Computed properties of As2STe2 (P2/m)

This crystal was built from Sb2STe2 (P2/m; itself made from Sb2Te3 by substitution) by replacing Sb by As.

Structure relaxed by r2SCAN+D3(BJ) in the program VASP. Also run on that structure: the hybrid HSE06+D3(BJ) (VASP). Relaxed separately: rev-vdW-DF2 (VASP).

Computing times, on virtual CPUs of a shared Intel Xeon server
Method | k-points | One run
r2SCAN+D3(BJ) (VASP) | 5×8×3 | not given
r2SCAN+D3(BJ) (GPAW) | 5×8×3 | 3.1 min on 8 CPUs
rev-vdW-DF2 (VASP) | 5×8×3 | not given
r2SCAN+D4 (VASP) | 5×8×3 | not given
r2SCANh (VASP) | 3×4×2 | not given
HSE06+D3(BJ) (VASP) | 6×8×4 | not given
One run is the wall time to compute the 10-atom cell from scratch, at fixed geometry with those k-points, plus any analysis of its bands, orbitals and charges, which differs between methods. HSE06+D3(BJ) (VASP) takes its exact exchange from every second k-point along each axis.

A machine-learned potential finds that this structure, once disturbed, distorts and gains at least 10 meV per atom. The HSE06+D3(BJ) k-mesh misses a band edge, which was reached by a step of 0.11 eV along the r2SCAN+D3(BJ) bands. Spin-orbit coupling is left out of the properties listed below, though the crystal holds Te. The formation energy's elemental references include the S8 molecule.

The crystal is monoclinic (P2/m). Its primitive cell in fractional coordinates:
a, b, c = 6.704, 3.915, 9.873 Å; α, β, γ = 90°, 100.4°, 90°
S 0.2545 0.5 0.3215
S 0.7455 0.5 0.6785
As 0.622 0 0.8095
As 0.378 0 0.1905
As 0.0982 0.5 0.7972
As 0.9018 0.5 0.2028
Te 0.7678 0 0.3684
Te 0.2322 0 0.6316
Te 0 0 0
Te 0.5 0.5 0

Property | r2SCAN+D3(BJ) | HSE06+D3(BJ) | rev-vdW-DF2
Band gap (eV) | 0.34 | 0.56 | 0.12
Formation energy (eV/atom) | 0.011 | n/a | −0.035
Volume per atom (Å³) | 25.49 | n/a | 25.62
Bulk modulus (GPa) | n/a | n/a | 38

In r2SCAN+D3(BJ) the gap is nearly direct; the valence edge is mainly Te p and S p; the conduction edge is mainly As p. BEEF-vdW in the program VASP disagrees on the volume per atom, giving 27.56 Å³.

At 0 K, rev-vdW-DF2 finds it unstable, with imaginary vibration at the zone centre (down to 110i cm⁻¹).